Relaxed structures: In2Ge2O7

The amount of C in In2Ge2O7 was varied, by putting it in place of one O atom (site 2 of 3) in cells of 33, 22 and 11 atoms. In each cell the atoms and the lattice relaxed.

C substituting for O (site 2 of 3) in In2Ge2O7 (C2/m), 4.76% C, relaxed in HSE06:
33
Lattice="5.3416 0 4.7333 4.439 -4.5336 -5.0073 4.439 4.5336 -5.0073" pbc="T T T"
Ge 10.438 0 -8.249
Ge 6.9 0 -6.907
C 10.014 0 -6.423
O 8.585 0 -6.339
O 6.359 -1.458 -6.097
O 6.359 1.458 -6.097
In 7.713 -2.756 -5.17
In 7.713 2.756 -5.17
O 5.736 -3.072 -4.182
O 5.736 3.072 -4.182
O 8.999 -1.507 -3.974
O 8.999 1.507 -3.974
O 11.775 0 -3.838
O 4.448 0 -3.591
Ge 8.607 0 -3.16
O 6.904 0 -2.883
Ge 5.374 0 -2.071
O 9.367 0 -1.583
O 2.861 0 -1.436
O 8.557 -3.115 -1.341
O 8.557 3.115 -1.341
O 5.156 -1.436 -1.112
O 5.156 1.436 -1.112
In 9.749 -1.703 -0.345
In 9.749 1.703 -0.345
In 6.495 -2.917 -0.185
In 6.495 2.917 -0.185
O 7.821 -1.524 0.681
O 7.821 1.524 0.681
O 3.364 0 1.365
Ge 7.694 0 1.59
O 5.932 0 1.802
Ge 4.533 0 2.767

C substituting for O (site 2 of 3) in In2Ge2O7 (C2/m), 4.76% C, relaxed in PBEsol:
33
Lattice="5.3478 0 4.7476 4.4228 -4.548 -4.9984 4.4228 4.548 -4.9984" pbc="T T T"
Ge 10.392 0 -8.21
Ge 6.866 0 -6.893
C 9.96 0 -6.374
O 8.55 0 -6.225
O 6.327 -1.482 -6.098
O 6.327 1.482 -6.098
In 7.697 -2.762 -5.14
In 7.697 2.762 -5.14
O 5.722 -3.066 -4.153
O 5.722 3.066 -4.153
O 9.006 -1.537 -3.93
O 9.006 1.537 -3.93
O 11.785 0 -3.831
O 4.409 0 -3.587
Ge 8.594 0 -3.152
O 6.865 0 -2.961
Ge 5.363 0 -2.063
O 9.346 0 -1.558
O 2.846 0 -1.406
O 8.536 -3.116 -1.334
O 8.536 3.116 -1.334
O 5.155 -1.46 -1.117
O 5.155 1.46 -1.117
In 9.738 -1.714 -0.324
In 9.738 1.714 -0.324
In 6.5 -2.927 -0.172
In 6.5 2.927 -0.172
O 7.827 -1.552 0.714
O 7.827 1.552 0.714
O 3.36 0 1.368
Ge 7.712 0 1.611
O 5.925 0 1.754
Ge 4.549 0 2.772

C substituting for O (site 2 of 3) in In2Ge2O7 (C2/m), 4.76% C, relaxed in r2SCAN:
33
Lattice="5.3551 0 4.7368 4.4343 -4.53 -4.9931 4.4343 4.53 -4.9931" pbc="T T T"
Ge 10.423 0 -8.21
Ge 6.898 0 -6.892
C 10.013 0 -6.383
O 8.574 0 -6.267
O 6.346 -1.463 -6.091
O 6.346 1.463 -6.091
In 7.714 -2.751 -5.147
In 7.714 2.751 -5.147
O 5.729 -3.061 -4.153
O 5.729 3.061 -4.153
O 9.021 -1.521 -3.94
O 9.021 1.521 -3.94
O 11.8 0 -3.826
O 4.438 0 -3.576
Ge 8.621 0 -3.148
O 6.905 0 -2.935
Ge 5.397 0 -2.076
O 9.349 0 -1.557
O 2.829 0 -1.406
O 8.553 -3.106 -1.333
O 8.553 3.106 -1.333
O 5.168 -1.438 -1.118
O 5.168 1.438 -1.118
In 9.757 -1.704 -0.324
In 9.757 1.704 -0.324
In 6.511 -2.906 -0.172
In 6.511 2.906 -0.172
O 7.835 -1.531 0.715
O 7.835 1.531 0.715
O 3.364 0 1.364
Ge 7.702 0 1.616
O 5.928 0 1.778
Ge 4.539 0 2.764

C substituting for O (site 2 of 3) in In2Ge2O7 (C2/m), 7.14% C, spin-polarized, relaxed in HSE06:
22
Lattice="-6.6738 0 -0.0534 2.3067 -4.3882 4.9742 2.3067 4.3882 4.9742" pbc="T T T"
O -3.162 0 1.391
Ge -5.534 0 1.822
O -0.618 0 1.929
Ge -2.104 0 2.815
C -4.933 0 3.603
O -2.325 -1.404 3.842
O -2.325 1.404 3.842
O 0.918 -2.902 3.972
O 0.918 2.902 3.972
In -1.014 -2.676 4.946
In -1.014 2.676 4.946
In 2.312 -1.666 5.06
In 2.312 1.666 5.06
O -2.963 -2.909 5.876
O -2.963 2.909 5.876
O 0.316 -1.432 6.079
O 0.316 1.432 6.079
O 2.78 0 6.399
Ge 0.081 0 7.071
O -1.497 0 7.757
Ge 3.45 0 8.019
O 1.059 0 8.543

C substituting for O (site 2 of 3) in In2Ge2O7 (C2/m), 7.14% C, spin-polarized, relaxed in PBEsol:
22
Lattice="-6.6368 0 -0.0815 2.3146 -4.3963 4.9907 2.3146 4.3963 4.9907" pbc="T T T"
O -3.182 0 1.379
Ge -5.471 0 1.816
O -0.619 0 1.843
Ge -2.081 0 2.791
C -4.918 0 3.618
O -2.307 -1.423 3.81
O -2.307 1.423 3.81
O 0.912 -2.871 3.962
O 0.912 2.871 3.962
In -0.991 -2.666 4.95
In -0.991 2.666 4.95
In 2.326 -1.669 5.055
In 2.326 1.669 5.055
O -2.913 -2.887 5.892
O -2.913 2.887 5.892
O 0.335 -1.445 6.112
O 0.335 1.445 6.112
O 2.863 0 6.375
Ge 0.091 0 7.101
O -1.438 0 7.916
Ge 3.426 0 8.045
O 1.159 0 8.536

C substituting for O (site 2 of 3) in In2Ge2O7 (C2/m), 7.14% C, spin-polarized, relaxed in r2SCAN:
22
Lattice="-6.6887 0 -0.0716 2.3255 -4.3765 4.9727 2.3255 4.3765 4.9727" pbc="T T T"
O -3.174 0 1.379
Ge -5.544 0 1.816
O -0.622 0 1.874
Ge -2.096 0 2.789
C -4.969 0 3.601
O -2.323 -1.407 3.814
O -2.323 1.407 3.814
O 0.922 -2.881 3.954
O 0.922 2.881 3.954
In -1.004 -2.66 4.938
In -1.004 2.66 4.938
In 2.334 -1.669 5.047
In 2.334 1.669 5.047
O -2.947 -2.891 5.873
O -2.947 2.891 5.873
O 0.334 -1.435 6.087
O 0.334 1.435 6.087
O 2.843 0 6.375
Ge 0.093 0 7.077
O -1.468 0 7.808
Ge 3.477 0 8.008
O 1.101 0 8.53

C substituting for O (site 2 of 3) in In2Ge2O7 (C2/m), 14.3% C, relaxed in HSE06:
11
Lattice="-0.9791 0 4.6249 3.462 -4.7407 0.0873 3.462 4.7407 0.0873" pbc="T T T"
O 1.359 -1.476 0.81
O 1.359 1.476 0.81
Ge 1.054 0 1.753
O 6.231 0 2.031
O 3.442 0 2.164
Ge 4.939 0 3.14
C 2.332 0 3.199
O 4.727 -1.456 4.008
O 4.727 1.456 4.008
In 2.505 -1.778 4.593
In 2.505 1.778 4.593

C substituting for O (site 2 of 3) in In2Ge2O7 (C2/m), 14.3% C, relaxed in PBEsol:
11
Lattice="-0.982 0 4.5763 3.4756 -4.7595 0.087 3.4756 4.7595 0.087" pbc="T T T"
O 1.366 -1.487 0.806
O 1.366 1.487 0.806
Ge 1.04 0 1.746
O 6.227 0 1.94
O 3.446 0 2.144
Ge 4.975 0 3.117
C 2.354 0 3.174
O 4.749 -1.482 3.957
O 4.749 1.482 3.957
In 2.525 -1.775 4.572
In 2.525 1.775 4.572

C substituting for O (site 2 of 3) in In2Ge2O7 (C2/m), 14.3% C, relaxed in r2SCAN:
11
Lattice="-0.9751 0 4.5741 3.4683 -4.7443 0.0906 3.4683 4.7443 0.0906" pbc="T T T"
O 1.365 -1.479 0.812
O 1.365 1.479 0.812
Ge 1.048 0 1.75
O 6.231 0 1.974
O 3.453 0 2.11
Ge 4.949 0 3.103
C 2.333 0 3.184
O 4.742 -1.467 3.958
O 4.742 1.467 3.958
In 2.527 -1.778 4.579
In 2.527 1.778 4.579
